Computed properties of Ta2TiFe (P4/mmm)

Ta2TiFe was derived from Ta2NbFe (P4/mmm) by replacing Nb by Ti.

We optimised the atoms and lattice with plane-wave PBEsol in VASP, keeping the symmetry. We then ran the hybrid HSE06 (our DFT code) on the result.

Computing times, on virtual CPUs of a shared AMD EPYC server
Method | k-points | One run
PBEsol (VASP) | 12×12×6 | not given
MGGAC (VASP) | 12×12×6 | not given
r2SCAN (our DFT code) | 12×12×6 | 95 s on 2 CPUs
HSE06 (our DFT code) | 11×11×6 | 57 s on 8 CPUs
RPA@PBEsol (VASP) | n/a | not given
PBEsol+DMFT (w2dynamics) | 12×12×6 | not given
One run is the wall time to compute the 4-atom cell from scratch, at fixed geometry with those k-points, plus any analysis of its bands, orbitals and charges, which differs between methods. The RPA's time for a cell covers about twenty starts of its program, on the primitive cell and several k-meshes, which count as one run. DMFT's k-points and times are for primitive cells, which can have fewer atoms, and one run covers its bands and all the iterations of its loop.

The anisotropy is the energy with the spins across an axis, as a mean over such directions, less that with them along it. Here that axis is the crystal's main axis of symmetry. It is the spin-orbit part alone, with no dipolar or shape energy, for a perfectly ordered crystal at 0 K, from the magnetic force theorem on a finer k-mesh than the one listed (in the first method, 21×21×10). In tests on 17 metals, PBEsol gave the measured sign for 16, but came within a factor of two for only 10. HSE06 tends to make a metal's bands too wide and its moments too large, so a GGA is often nearer to measurement. Bulk Ta2TiFe (Ta2TiFe) was computed with parallel spins. At its relaxed geometry under PBEsol, the lower of two antiparallel starts ends within 15 meV per magnetic atom, so the true order is left open.

The crystal is tetragonal (P4/mmm). Its primitive cell in POSCAR format:
Ta2TiFe
1.0
3.0511 0 0
0 3.0511 0
0 0 6.5666
Fe Ti Ta
1 1 2
Direct
0.5 0.5 0.5
0.5 0.5 0
0 0 0.2714
0 0 0.7286

Property | Method and value
Formation energy (eV/atom) | PBEsol gives −0.099
Spin moment per atom (μB) | PBEsol gives 0.08, HSE06 gives 0.13
Volume per atom (Å³) | PBEsol gives 15.28
Magnetocrystalline anisotropy (positive for an easy axis), in meV/atom | PBEsol gives 0.017

It has no band gap in PBEsol, and the states at the Fermi level are mainly Ta d, Fe d and Ti d. It has none in HSE06 either. With levels on about a quarter more k-points along each axis than its usual fine mesh, PBEsol gives a magnetocrystalline anisotropy (positive for an easy axis) of −0.021 meV/atom. LDA in the program GPAW has no result, as it didn't converge within the allowed steps. The machine-learned potential SevenNet-l3i5 has no result, as it relaxes the crystal to another structure. Dynamical mean-field theory (PBEsol+DMFT in w2dynamics; U = 6.6 eV and J = 0.82 eV on Fe d; U = 3.7 eV and J = 0.57 eV on Ti d) describes the paramagnet at 600 K. Such results depend on U and J. The paramagnet is a Fermi liquid. It has a mass enhancement of 1.4 and no large unscreened d moment.

At 0 K, rVV10 in our DFT code finds no imaginary vibration at the zone centre. The RPA's numerical error is about 5 meV per atom in a crystal with a clear gap and 15 in one without (40 in a magnetic metal), or at times three times that, so it doesn't resolve smaller differences. Its formation energies count from magnetic elements whose own energies can be 0.1 to 0.2 eV per atom off. In RPA@PBEsol (VASP), at the PBEsol geometry and so with some strain energy, this crystal's formation energy from the elements is −0.024 eV/atom.